Relaxed structures: Sn3GeS4Se4

In Sn3GeS4Se4, every Ge atom was replaced by Si, Ti or Zr. Each began in the structure of Sn3GeS4Se4, and the atoms and the lattice relaxed within its symmetry.

Sn3GeS4Se4 (P-3m1), relaxed in vdW-DF (SIESTA):
{"group": "P-3m1", "cell": {"a": 3.854, "c": 25.096}, "sites": [["Ge", "1a", 0, 0, 0], ["S", "2d", "1/3", "2/3", 0.1729], ["S", "2d", "1/3", "2/3", 0.9456], ["Se", "2d", "1/3", "2/3", 0.4335], ["Se", "2d", "1/3", "2/3", 0.7012], ["Sn", "1b", 0, 0, 0.5], ["Sn", "2c", 0, 0, 0.2326]]}

Sn3SiS4Se4 (P-3m1), relaxed in rev-vdW-DF2 (VASP):
{"group": "P-3m1", "cell": {"a": 3.678, "c": 23.904}, "sites": [["S", "2d", "1/3", "2/3", 0.1706], ["S", "2d", "1/3", "2/3", 0.9487], ["Se", "2d", "1/3", "2/3", 0.4306], ["Se", "2d", "1/3", "2/3", 0.6977], ["Si", "1a", 0, 0, 0], ["Sn", "1b", 0, 0, 0.5], ["Sn", "2c", 0, 0, 0.2331]]}

Sn3SiS4Se4 (P-3m1), relaxed in vdW-DF (SIESTA):
{"group": "P-3m1", "cell": {"a": 3.799, "c": 25.377}, "sites": [["S", "2d", "1/3", "2/3", 0.1723], ["S", "2d", "1/3", "2/3", 0.9506], ["Se", "2d", "1/3", "2/3", 0.4335], ["Se", "2d", "1/3", "2/3", 0.7018], ["Si", "1a", 0, 0, 0], ["Sn", "1b", 0, 0, 0.5], ["Sn", "2c", 0, 0, 0.232]]}

Sn3TiS4Se4 (P-3m1), relaxed in rev-vdW-DF2 (VASP):
{"group": "P-3m1", "cell": {"a": 3.713, "c": 23.819}, "sites": [["S", "2d", "1/3", "2/3", 0.1721], ["S", "2d", "1/3", "2/3", 0.9462], ["Se", "2d", "1/3", "2/3", 0.4308], ["Se", "2d", "1/3", "2/3", 0.6968], ["Sn", "1b", 0, 0, 0.5], ["Sn", "2c", 0, 0, 0.2343], ["Ti", "1a", 0, 0, 0]]}

Sn3TiS4Se4 (P-3m1), relaxed in vdW-DF (SIESTA):
{"group": "P-3m1", "cell": {"a": 3.832, "c": 25.27}, "sites": [["S", "2d", "1/3", "2/3", 0.1742], ["S", "2d", "1/3", "2/3", 0.9493], ["Se", "2d", "1/3", "2/3", 0.4336], ["Se", "2d", "1/3", "2/3", 0.7], ["Sn", "1b", 0, 0, 0.5], ["Sn", "2c", 0, 0, 0.2339], ["Ti", "1a", 0, 0, 0]]}

Sn3ZrS4Se4 (P-3m1), relaxed in rev-vdW-DF2 (VASP):
{"group": "P-3m1", "cell": {"a": 3.763, "c": 23.993}, "sites": [["S", "2d", "1/3", "2/3", 0.1783], ["S", "2d", "1/3", "2/3", 0.9413], ["Se", "2d", "1/3", "2/3", 0.432], ["Se", "2d", "1/3", "2/3", 0.6929], ["Sn", "1b", 0, 0, 0.5], ["Sn", "2c", 0, 0, 0.2394], ["Zr", "1a", 0, 0, 0]]}

Sn3ZrS4Se4 (P-3m1), relaxed in vdW-DF (SIESTA):
{"group": "P-3m1", "cell": {"a": 3.879, "c": 25.437}, "sites": [["S", "2d", "1/3", "2/3", 0.1791], ["S", "2d", "1/3", "2/3", 0.9453], ["Se", "2d", "1/3", "2/3", 0.4346], ["Se", "2d", "1/3", "2/3", 0.6971], ["Sn", "1b", 0, 0, 0.5], ["Sn", "2c", 0, 0, 0.2378], ["Zr", "1a", 0, 0, 0]]}

Sn3ZrS4Se4 (P-3m1), held on the lattice of Sn3GeS4Se4, relaxed in r2SCAN+D3(BJ) (VASP) (doubtful):
{"group": "P-3m1", "cell": {"a": 3.686, "c": 24.173}, "sites": [["S", "2d", "1/3", "2/3", 0.1788], ["S", "2d", "1/3", "2/3", 0.9408], ["Se", "2d", "1/3", "2/3", 0.4331], ["Se", "2d", "1/3", "2/3", 0.6943], ["Sn", "1b", 0, 0, 0.5], ["Sn", "2c", 0, 0, 0.239], ["Zr", "1a", 0, 0, 0]]}

Sn3ZrS4Se4 (P-3m1), held on the lattice of Sn3GeS4Se4, relaxed in rev-vdW-DF2 (VASP):
{"group": "P-3m1", "cell": {"a": 3.722, "c": 23.726}, "sites": [["S", "2d", "1/3", "2/3", 0.177], ["S", "2d", "1/3", "2/3", 0.9399], ["Se", "2d", "1/3", "2/3", 0.4308], ["Se", "2d", "1/3", "2/3", 0.6919], ["Sn", "1b", 0, 0, 0.5], ["Sn", "2c", 0, 0, 0.2392], ["Zr", "1a", 0, 0, 0]]}

Sn3ZrS4Se4 (P-3m1), held on the lattice of Sn3GeS4Se4, relaxed in vdW-DF (SIESTA):
{"group": "P-3m1", "cell": {"a": 3.855, "c": 25.139}, "sites": [["S", "2d", "1/3", "2/3", 0.1785], ["S", "2d", "1/3", "2/3", 0.9442], ["Se", "2d", "1/3", "2/3", 0.4336], ["Se", "2d", "1/3", "2/3", 0.6957], ["Sn", "1b", 0, 0, 0.5], ["Sn", "2c", 0, 0, 0.2382], ["Zr", "1a", 0, 0, 0]]}
